Relaxed structures: PbSnSbBi

In PbSnSbBi, every Pb atom was replaced by Zn or Cd. Each began in the structure of PbSnSbBi, and the atoms and the lattice relaxed within its symmetry.

CdSnSbBi (R3m), unstable to distortion according to a learned potential, relaxed in PBE (VASP):
{"group": "R3m", "cell": {"a": 4.446, "c": 21.6}, "sites": [["Bi", "3a", 0, 0, 0.9876], ["Cd", "3a", 0, 0, 0.3968], ["Sb", "3a", 0, 0, 0.5568], ["Sn", "3a", 0, 0, 0.8089]]}

CdSnSbBi (R3m), held on the lattice of PbSnSbBi, relaxed in PBE (VASP):
{"group": "R3m", "cell": {"a": 4.905, "c": 19.978}, "sites": [["Bi", "3a", 0, 0, 0.0082], ["Cd", "3a", 0, 0, 0.6096], ["Sb", "3a", 0, 0, 0.4449], ["Sn", "3a", 0, 0, 0.1873]]}
